Computed properties of Ta2NbS6 (Cm)

This crystal was built from TaS2 (R3m) by replacing 33.3% of the Ta by Nb in an ordered pattern.

Structure relaxed by r2SCAN+D3(BJ) in our DFT code. Relaxed separately: the hybrid HSE06+D3(BJ) (our DFT code), rVV10 (our DFT code) and optPBE-vdW (VASP).

Computing times, on virtual CPUs of a shared AMD EPYC server
Method | k-points | One run
r2SCAN+D3(BJ) (our DFT code) | 7×7×5 | 88 s on 1 CPU
rVV10 (our DFT code) | 7×7×5 | 59 s on 1 CPU
optPBE-vdW (VASP) | 7×7×5 | not given
r2SCAN+D3(BJ)-ATM+SOC (our DFT code) | 7×7×5 | 2.9 min on 2 CPUs
HSE06+D3(BJ) (our DFT code) | 7×7×5 | 1.7 min on 6 CPUs
PBEsol+DMFT (w2dynamics) | 8×8×6 | not given
One run is the wall time to compute the 9-atom cell from scratch, at fixed geometry with those k-points, plus any analysis of its bands, orbitals and charges, which differs between methods. DMFT's k-points and times are for primitive cells, which can have fewer atoms, and one run covers its bands and all the iterations of its loop.

The formation energy's elemental references include the S8 molecule. HSE06+D3(BJ) (our DFT code): In tests on layered crystals, this functional made a layer's own lattice about 1% too small, and put the layers about 3% too close. HSE06+D3(BJ) tends to make a metal's bands too wide and its moments too large, so a GGA is often nearer to measurement. optPBE-vdW is a nonlocal van der Waals functional whose exchange was fitted to molecular dimers. The density of states is a broadened average over interpolated bands, and can be 20% or more from the value at the Fermi level itself.

Formation energy (eV/atom): r2SCAN+D3(BJ) gives −1.282, HSE06+D3(BJ) gives −1.277, rVV10 gives −1.159, optPBE-vdW gives −1.200
Volume per atom (Å³): r2SCAN+D3(BJ) gives 19.44, HSE06+D3(BJ) gives 18.16, rVV10 gives 20.03, optPBE-vdW gives 20.34
Bulk modulus (GPa): rVV10 gives 53
Density of states within 0.4 eV of E_F (states/eV per atom): r2SCAN+D3(BJ) gives 0.64, HSE06+D3(BJ) gives 0.54, rVV10 gives 0.68, optPBE-vdW gives 0.67
Shear modulus (GPa): rVV10 gives 28

It has no band gap in r2SCAN+D3(BJ), and the states at the Fermi level are mainly Ta d, Nb d and S p. It has none in HSE06+D3(BJ) either. Dynamical mean-field theory (PBEsol+DMFT in w2dynamics; U = 3 eV and J = 0.48 eV on Nb d; a static U of 3 eV on S p) describes the paramagnet at 600 K. Such results depend on U and J, and some true Mott insulators stay metals. The paramagnet is a Fermi liquid. It has a mass enhancement of 1.1 and no large unscreened d moment.

At 0 K, r2SCAN+D3(BJ) finds no imaginary vibration at the zone centre, though HSE06+D3(BJ) finds it unstable, with imaginary vibration at the zone centre (down to 94i cm⁻¹).

Monoclinic, Cm (No. 8), with a = 5.756 Å, b = 9.970 Å, c = 6.391 Å, β = 107.5°
S 4b (0.248, 0.332, 0.746), 2a (0.250, 0, 0.746), 2a (0.420, 0, 0.255), 4b (0.417, 0.332, 0.255)
Nb 2a (0.000, 0, 0.000)
Ta 4b (0.500, 0.167, 0.000)